RuCo6Ni2 (Immm)

This crystal was derived from FeCo6Ni2 (Immm) by replacing Fe by Ru.

r2SCAN: meta-GGA DFT (VASP), gave the structure
PBEsol: plane-wave DFT (VASP), relaxed for itself
MACE-MPA-0: machine-learned potential, relaxed for itself
GAM: plane-wave DFT (VASP), at the r2SCAN geometry

Computing times, on virtual CPUs of a shared Intel Xeon server
Method | k-points | One run
r2SCAN (VASP) | 13×13×13 | not given
PBEsol (VASP) | 13×13×13 | not given
GAM (VASP) | 13×13×13 | not given
MACE-MPA-0 | n/a | under 1 s on 1 CPU
PBEsol+DMFT (w2dynamics) | 14×14×14 | 25 min on 16 CPUs
One run is the wall time to compute the 9-atom cell from scratch, at fixed geometry with those k-points, plus any analysis of its bands, orbitals and charges, which differs between methods. DMFT's k-points and times are for primitive cells, which can have fewer atoms, and one run covers its bands and all the iterations of its loop.

r2SCAN tends to overstate a metal's moments. GAM is a nonseparable gradient functional of the Minnesota family, made for molecules, including those with transition metals. The density of states is a broadened average over interpolated bands, and can be 20% or more from the value at the Fermi level itself. The spins were started parallel, and another order may lie lower.

The crystal is orthorhombic (Immm). Its primitive cell in extended XYZ format, in Å:
9
Lattice="2.4847 0 0 -1.2424 3.7818 5.3366 1.2424 -3.7818 5.3366" pbc="T T T"
Ru 0 0 0
Co 1.242 -1.221 5.337
Co 1.242 1.221 5.337
Co 0 2.485 3.524
Co 2.485 -2.485 7.149
Co 2.485 -2.485 3.524
Co 0 2.485 7.149
Ni 0 0 3.53
Ni 0 0 7.143

At 0 K, MACE-MPA-0 finds no imaginary vibration in a supercell of 36 atoms. In r2SCAN it is unstable against its elements.

Property | Method and value
Formation energy (eV/atom) | r2SCAN gives 0.067, PBEsol gives 0.085, MACE-MPA-0 gives 0.081
Spin moment per atom (μB) | r2SCAN gives 1.47, PBEsol gives 1.20, GAM gives 1.44
Volume per atom (Å³) | r2SCAN gives 11.14, PBEsol gives 10.77, MACE-MPA-0 gives 11.41
Bulk modulus (GPa) | MACE-MPA-0 gives 212
Density of states at E_F (states/eV per atom) | r2SCAN gives 0.99, PBEsol gives 1.32, GAM gives 1.19

It has no band gap in r2SCAN, and the states at the Fermi level are mainly Co d. Dynamical mean-field theory (PBEsol+DMFT in w2dynamics; U = 7.3 eV and J = 0.88 eV on Co d; U = 8.5 eV and J = 0.93 eV on Ni d; U = 4.7 eV and J = 0.62 eV on Ru d) describes the paramagnet at 600 K. Such results depend on U and J. The paramagnet is a Fermi liquid. It has a mass enhancement of 2.2 and unscreened d moments of up to 0.9 μB.